Relaxed structures: Ga3AlN4

The amount of C in Ga3AlN4 was varied, by putting it in place of one N atom (next to 1 Al and 5 Ga) in cells of 32, 16 and 8 atoms. In each cell the atoms and the lattice relaxed.

Ga3AlN4 (Cmmm), relaxed in AM05 (ABINIT):
{"group": "Cmmm", "cell": {"a": 5.912, "b": 8.362, "c": 2.956}, "sites": [["Al", "2a", 0, 0, 0], ["Ga", "2b", 0, 0.5, 0], ["Ga", "4f", 0.25, 0.25, 0.5], ["N", "4h", 0.2431, 0, 0.5], ["N", "4i", 0, 0.2468, 0]]}

Ga3AlN4 (Cmmm), relaxed in PBEsol (GPAW):
{"group": "Cmmm", "cell": {"a": 5.947, "b": 8.411, "c": 2.973}, "sites": [["Al", "2a", 0, 0, 0], ["Ga", "2b", 0, 0.5, 0], ["Ga", "4f", 0.25, 0.25, 0.5], ["N", "4h", 0.2422, 0, 0.5], ["N", "4i", 0, 0.2461, 0]]}

C substituting for N (next to 1 Al and 5 Ga) in Ga3AlN4 (Cmmm), 6.25% C, spin-polarized, relaxed in PBE (VASP):
{"group": "Imm2", "cell": {"a": 5.975, "b": 11.98, "c": 8.503}, "sites": [["Al", "2a", 0, 0, 0.0025], ["Al", "2b", 0, 0.5, 0.9981], ["Al", "4d", 0, 0.2495, 0.0001], ["C", "2b", 0, 0.5, 0.2503], ["Ga", "2a", 0, 0, 0.4983], ["Ga", "2b", 0, 0.5, 0.4972], ["Ga", "4d", 0, 0.2503, 0.4997], ["Ga", "8e", 0.2486, 0.3744, 0.25], ["Ga", "8e", 0.2499, 0.1246, 0.2494], ["N", "2a", 0, 0, 0.2464], ["N", "2a", 0, 0, 0.7549], ["N", "2b", 0, 0.5, 0.752], ["N", "4d", 0, 0.2469, 0.7536], ["N", "4d", 0, 0.2505, 0.2468], ["N", "8e", 0.2388, 0.1266, 0.0047], ["N", "8e", 0.243, 0.3745, 0.9958]]}

C substituting for N (next to 1 Al and 5 Ga) in Ga3AlN4 (Cmmm), 12.5% C, spin-polarized, relaxed in PBE (VASP):
16
Lattice="0 0 -6.0019 -6.0093 0 0 -3.0046 4.2511 -3.0009" pbc="T T T"
N -6.009 2.091 -6.002
N -3.005 2.118 -6.002
Ga -6.009 4.249 -6.002
Al -3.005 4.242 -6.002
N -4.575 0.003 -4.483
N -1.435 0.003 -4.483
Ga -7.505 2.122 -4.495
Ga -4.513 2.122 -4.495
C -6.009 2.153 -3.001
N -3.005 2.166 -3.001
Ga -6.009 4.239 -3.001
N -4.575 0.003 -1.519
N -1.435 0.003 -1.519
Ga -7.505 2.122 -1.507
Ga -4.513 2.122 -1.507
Al 0 0 0

C substituting for N (next to 1 Al and 5 Ga) in Ga3AlN4 (Cmmm), 25% C, spin-polarized, relaxed in PBE (VASP):
8
Lattice="0 0 2.9768 3.0341 -4.3023 0 3.0341 4.3023 0" pbc="T T T"
C 3.034 -2.121 0
Ga 3.034 -0.021 0
N 3.034 2.145 0
Al 3.034 4.301 0
N 1.427 0.008 1.488
N 4.641 0.008 1.488
Ga 1.532 2.142 1.488
Ga 4.536 2.142 1.488

C substituting for N (next to 1 Al and 5 Ga) in Ga3AlN4 (Cmmm), 25% C, spin-polarized, relaxed in PBEsol (GPAW):
8
Lattice="0 0 2.9697 3.0169 -4.275 0 3.0169 4.275 0" pbc="T T T"
C 3.017 -2.128 0
Ga 3.017 -0.014 0
N 3.017 2.146 0
Al 3.017 4.269 0
N 1.433 0.006 1.485
N 4.6 0.006 1.485
Ga 1.525 2.132 1.485
Ga 4.509 2.132 1.485

C substituting for N (next to 1 Al and 5 Ga) in Ga3AlN4 (Cmmm), 25% C, spin-polarized, relaxed in r2SCAN (VASP):
8
Lattice="0 0 2.9359 3.0038 -4.2718 0 3.0038 4.2718 0" pbc="T T T"
C 3.004 -2.117 0
Ga 3.004 -0.023 0
N 3.004 2.145 0
Al 3.004 4.268 0
N 1.43 0.01 1.468
N 4.578 0.01 1.468
Ga 1.523 2.126 1.468
Ga 4.484 2.126 1.468
